Pb2ZrTiO4S2 (I4mm)

This crystal was derived from PbTiO2S (P4mm; itself made from PbTiO3 by substitution) by replacing 50% of the Ti by Zr in an ordered pattern.

How was it computed?
Structure relaxed by LDA in the program VASP. Also run on that structure: the hybrid HSE06 (VASP). Relaxed separately: local-orbital PBE+U (SIESTA; U = 3 eV on Ti 3d).

Computing times, on virtual CPUs of a shared server
Method | k-points | One run
LDA (VASP) | 5×5×5 | not given
PBE+U (SIESTA) | 5×5×5 | 93 s on 4 CPUs
MS2 (GPAW) | 5×5×5 | not given
HSE06 (VASP) | 3×3×3 | not given
One run is the wall time to compute the 10-atom cell from scratch, at fixed geometry with those k-points, plus any analysis of its bands, orbitals and charges, which differs between methods.

The HSE06 k-mesh misses a band edge, which was reached by a step of 0.44 eV along the LDA bands. Spin-orbit coupling is left out of the properties listed below, though the crystal holds Pb. The formation energy's elemental references include the S8 molecule. A static permittivity above about 25 can be sensitive to the pseudopotential for Ti. Programs then differ by 10 to 40%, and two that agree can share an error.

Where are the atoms?
The crystal is tetragonal (I4mm). Its primitive cell in POSCAR format:
Pb2ZrTiO4S2
1.0
-3.8684 3.8684 0
-3.8684 -3.8684 0
3.8684 0 5.629
O S Zr Ti Pb
4 2 1 1 2
Direct
0.4966 0.9966 0.478
0.9815 0.4815 0.478
0.9815 0.9966 0.478
0.4966 0.4815 0.478
0.4989 0.9989 0.9977
0.9842 0.4842 0.9683
0.286 0.786 0.572
0.7811 0.2811 0.5622
0.092 0.092 0.184
0.592 0.592 0.184

What is known of its stability?
At 0 K, LDA finds no imaginary vibration at the zone centre. Its LDA energy of mixing from PbTiO2S and PbZrO2S in the P4mm structure is +4 meV/atom.

What does the calculation predict?
Band gap (eV): LDA gives 1.19, HSE06 gives 2.23, PBE+U gives 1.61
Formation energy (eV/atom): LDA gives −2.224
Volume per atom (Å³): LDA gives 16.85, PBE+U gives 18.32
Mean static permittivity: LDA gives 34.9

In LDA the gap is indirect; the valence edge is mainly O p, Pb s and S p; the conduction edge is mainly Ti d.